Relaxed structures: Ga7P2AsSb4

In Ga7P2AsSb4, every Ga atom was replaced by Al or In. Each began in the structure of Ga7P2AsSb4, and the atoms and the lattice relaxed within its symmetry.

Ga7P2AsSb4 (R3m), relaxed in PBEsol (VASP):
{"group": "R3m", "cell": {"a": 4.148, "c": 71.12}, "sites": [["As", "3a", 0, 0, 0.9643], ["Ga", "3a", 0, 0, 0.1427], ["Ga", "3a", 0, 0, 0.2869], ["Ga", "3a", 0, 0, 0.4252], ["Ga", "3a", 0, 0, 0.5694], ["Ga", "3a", 0, 0, 0.7162], ["Ga", "3a", 0, 0, 0.8605], ["Ga", "3a", 0, 0, 0.9987], ["P", "3a", 0, 0, 0.3922], ["P", "3a", 0, 0, 0.5363], ["Sb", "3a", 0, 0, 0.1058], ["Sb", "3a", 0, 0, 0.2498], ["Sb", "3a", 0, 0, 0.679], ["Sb", "3a", 0, 0, 0.8231]]}

Al7P2AsSb4 (R3m), relaxed in r2SCAN (VASP):
{"group": "R3m", "cell": {"a": 4.176, "c": 71.837}, "sites": [["Al", "3a", 0, 0, 0.1428], ["Al", "3a", 0, 0, 0.2871], ["Al", "3a", 0, 0, 0.4251], ["Al", "3a", 0, 0, 0.5694], ["Al", "3a", 0, 0, 0.7161], ["Al", "3a", 0, 0, 0.8604], ["Al", "3a", 0, 0, 0.9985], ["As", "3a", 0, 0, 0.9642], ["P", "3a", 0, 0, 0.3921], ["P", "3a", 0, 0, 0.5363], ["Sb", "3a", 0, 0, 0.1058], ["Sb", "3a", 0, 0, 0.25], ["Sb", "3a", 0, 0, 0.679], ["Sb", "3a", 0, 0, 0.8233]]}

Al7P2AsSb4 (R3m), relaxed in PBEsol (VASP):
{"group": "R3m", "cell": {"a": 4.17, "c": 71.706}, "sites": [["Al", "3a", 0, 0, 0.0015], ["Al", "3a", 0, 0, 0.1395], ["Al", "3a", 0, 0, 0.2838], ["Al", "3a", 0, 0, 0.4307], ["Al", "3a", 0, 0, 0.5749], ["Al", "3a", 0, 0, 0.7129], ["Al", "3a", 0, 0, 0.8572], ["As", "3a", 0, 0, 0.0359], ["P", "3a", 0, 0, 0.4638], ["P", "3a", 0, 0, 0.608], ["Sb", "3a", 0, 0, 0.1767], ["Sb", "3a", 0, 0, 0.3209], ["Sb", "3a", 0, 0, 0.75], ["Sb", "3a", 0, 0, 0.8942]]}

In7P2AsSb4 (R3m), relaxed in r2SCAN (VASP):
{"group": "R3m", "cell": {"a": 4.462, "c": 76.657}, "sites": [["As", "3a", 0, 0, 0.9642], ["In", "3a", 0, 0, 0.1427], ["In", "3a", 0, 0, 0.2869], ["In", "3a", 0, 0, 0.4255], ["In", "3a", 0, 0, 0.5696], ["In", "3a", 0, 0, 0.716], ["In", "3a", 0, 0, 0.8601], ["In", "3a", 0, 0, 0.9987], ["P", "3a", 0, 0, 0.3921], ["P", "3a", 0, 0, 0.5362], ["Sb", "3a", 0, 0, 0.1059], ["Sb", "3a", 0, 0, 0.25], ["Sb", "3a", 0, 0, 0.679], ["Sb", "3a", 0, 0, 0.8231]]}

In7P2AsSb4 (R3m), relaxed in PBEsol (VASP):
{"group": "R3m", "cell": {"a": 4.439, "c": 76.277}, "sites": [["As", "3a", 0, 0, 0.0358], ["In", "3a", 0, 0, 0.0013], ["In", "3a", 0, 0, 0.1396], ["In", "3a", 0, 0, 0.2839], ["In", "3a", 0, 0, 0.4305], ["In", "3a", 0, 0, 0.5747], ["In", "3a", 0, 0, 0.7131], ["In", "3a", 0, 0, 0.8573], ["P", "3a", 0, 0, 0.464], ["P", "3a", 0, 0, 0.6081], ["Sb", "3a", 0, 0, 0.1768], ["Sb", "3a", 0, 0, 0.3209], ["Sb", "3a", 0, 0, 0.7501], ["Sb", "3a", 0, 0, 0.894]]}

Al7P2AsSb4 (R3m), held on the lattice of Ga7P2AsSb4, relaxed in r2SCAN (VASP):
{"group": "R3m", "cell": {"a": 4.16, "c": 71.356}, "sites": [["Al", "3a", 0, 0, 0.1428], ["Al", "3a", 0, 0, 0.2871], ["Al", "3a", 0, 0, 0.4251], ["Al", "3a", 0, 0, 0.5694], ["Al", "3a", 0, 0, 0.7162], ["Al", "3a", 0, 0, 0.8604], ["Al", "3a", 0, 0, 0.9985], ["As", "3a", 0, 0, 0.9641], ["P", "3a", 0, 0, 0.392], ["P", "3a", 0, 0, 0.5363], ["Sb", "3a", 0, 0, 0.1057], ["Sb", "3a", 0, 0, 0.25], ["Sb", "3a", 0, 0, 0.679], ["Sb", "3a", 0, 0, 0.8233]]}

Al7P2AsSb4 (R3m), held on the lattice of Ga7P2AsSb4, relaxed in PBEsol (VASP):
{"group": "R3m", "cell": {"a": 4.148, "c": 71.12}, "sites": [["Al", "3a", 0, 0, 0.1428], ["Al", "3a", 0, 0, 0.2871], ["Al", "3a", 0, 0, 0.4251], ["Al", "3a", 0, 0, 0.5693], ["Al", "3a", 0, 0, 0.7163], ["Al", "3a", 0, 0, 0.8605], ["Al", "3a", 0, 0, 0.9985], ["As", "3a", 0, 0, 0.9641], ["P", "3a", 0, 0, 0.3919], ["P", "3a", 0, 0, 0.5361], ["Sb", "3a", 0, 0, 0.1058], ["Sb", "3a", 0, 0, 0.25], ["Sb", "3a", 0, 0, 0.6791], ["Sb", "3a", 0, 0, 0.8234]]}
